Relaxed structures: Hf4NiSi

Films of Hf4NiSi with (101) faces were cut to different thicknesses. Each has the bulk's composition, and bare surfaces. Indices refer to the conventional cell of the ordered crystal (P4/mcc). The in-plane lattice was held at the bulk's, and all atoms relaxed.

The (101) surface of Hf4NiSi (P4/mcc), 4.0 Å film, relaxed in r2SCAN:
12
Lattice="6.4766 0 0 0 8.3122 0 0 0 15.7756" pbc="T T F"
Si 3.234 4.843 6.516
Hf 5.339 3.032 6.668
Hf 2.412 7.489 6.721
Ni 6.459 0.584 7.045
Hf 2.168 2.407 7.213
Hf 5.318 6.512 7.403
Hf 1.158 5.04 8.372
Hf 4.308 0.833 8.562
Ni 0.018 2.656 8.73
Hf 1.137 0.208 9.108
Hf 4.064 4.063 9.055
Si 3.243 6.709 9.26

The (101) surface of Hf4NiSi (P4/mcc), 4.0 Å film, relaxed in PBEsol:
12
Lattice="6.4421 0 0 0 8.2468 0 0 0 15.7756" pbc="T T F"
Si 3.211 4.821 6.549
Hf 5.315 3.047 6.672
Hf 2.398 7.447 6.721
Ni 6.434 0.605 7.036
Hf 2.162 2.39 7.232
Hf 5.303 6.473 7.412
Hf 1.139 4.988 8.364
Hf 4.28 0.825 8.543
Ni 0.008 2.609 8.74
Hf 1.127 0.167 9.103
Hf 4.044 4.014 9.055
Si 3.231 6.64 9.227

The (101) surface of Hf4NiSi (P4/mcc), 6.0 Å film, relaxed in r2SCAN:
18
Lattice="6.4766 0 0 0 8.3122 0 0 0 17.7866" pbc="T T F"
Hf 2.234 7.527 6.592
Hf 5.409 3.127 6.708
Si 3.243 4.996 6.8
Ni 0.111 0.769 6.932
Hf 2.121 2.417 7.317
Hf 5.455 6.675 7.267
Hf 4.261 0.836 8.552
Hf 0.996 5.006 8.575
Ni 6.468 2.43 8.893
Si 3.26 6.586 8.893
Hf 4.261 4.024 9.234
Hf 0.996 8.166 9.211
Hf 2.121 2.442 10.47
Hf 5.455 6.497 10.519
Ni 0.111 4.09 10.855
Si 3.243 8.176 10.986
Hf 5.409 1.733 11.078
Hf 2.234 5.645 11.195

The (101) surface of Hf4NiSi (P4/mcc), 6.0 Å film, relaxed in PBEsol:
18
Lattice="6.4421 0 0 0 8.2468 0 0 0 17.7866" pbc="T T F"
Hf 2.236 7.489 6.614
Hf 5.357 3.12 6.727
Si 3.221 4.956 6.816
Ni 0.102 0.773 6.956
Hf 2.123 2.407 7.337
Hf 5.432 6.625 7.284
Hf 4.24 0.825 8.548
Hf 0.988 4.965 8.571
Ni 6.44 2.411 8.893
Si 3.243 6.534 8.893
Hf 4.24 3.996 9.239
Hf 0.988 8.103 9.215
Hf 2.123 2.415 10.45
Hf 5.432 6.444 10.503
Ni 0.102 4.048 10.831
Si 3.221 8.112 10.971
Hf 5.357 1.701 11.059
Hf 2.236 5.58 11.172

The (101) surface of Hf4NiSi (P4/mcc), 8.0 Å film, relaxed in r2SCAN:
24
Lattice="6.4766 0 0 0 8.3122 0 0 0 19.7975" pbc="T T F"
Hf 2.285 7.5 6.596
Hf 5.397 3.126 6.692
Si 3.229 4.926 6.784
Ni 0.098 0.742 6.933
Hf 5.417 6.632 7.236
Hf 2.118 2.407 7.347
Hf 4.288 0.799 8.52
Hf 0.979 5.004 8.528
Ni 6.469 2.482 8.843
Si 3.248 6.567 8.91
Hf 1.019 8.202 9.2
Hf 4.288 4.023 9.271
Hf 2.189 2.456 10.526
Hf 5.458 6.59 10.598
Si 3.229 8.225 10.888
Ni 0.008 3.997 10.954
Hf 5.497 1.475 11.269
Hf 2.188 5.681 11.278
Hf 4.358 4.073 12.451
Hf 1.06 8.159 12.562
Ni 6.378 5.738 12.864
Si 3.247 1.554 13.013
Hf 1.079 3.354 13.106
Hf 4.191 7.292 13.202

The (101) surface of Hf4NiSi (P4/mcc), 8.0 Å film, relaxed in PBEsol:
24
Lattice="6.4421 0 0 0 8.2468 0 0 0 19.7975" pbc="T T F"
Hf 2.282 7.476 6.622
Hf 5.375 3.139 6.722
Si 3.208 4.91 6.817
Ni 0.101 0.764 6.956
Hf 5.399 6.608 7.247
Hf 2.123 2.405 7.384
Hf 4.277 0.796 8.533
Hf 0.965 4.974 8.525
Ni 6.438 2.462 8.866
Si 3.232 6.515 8.912
Hf 1.011 8.137 9.215
Hf 4.261 3.985 9.275
Hf 2.181 2.443 10.522
Hf 5.431 6.538 10.583
Ni 0.004 3.967 10.931
Si 3.21 8.161 10.886
Hf 5.477 1.455 11.273
Hf 2.165 5.632 11.265
Hf 4.32 4.023 12.414
Hf 1.044 8.068 12.55
Ni 6.341 5.665 12.841
Si 3.234 1.518 12.98
Hf 1.067 3.29 13.076
Hf 4.161 7.2 13.176
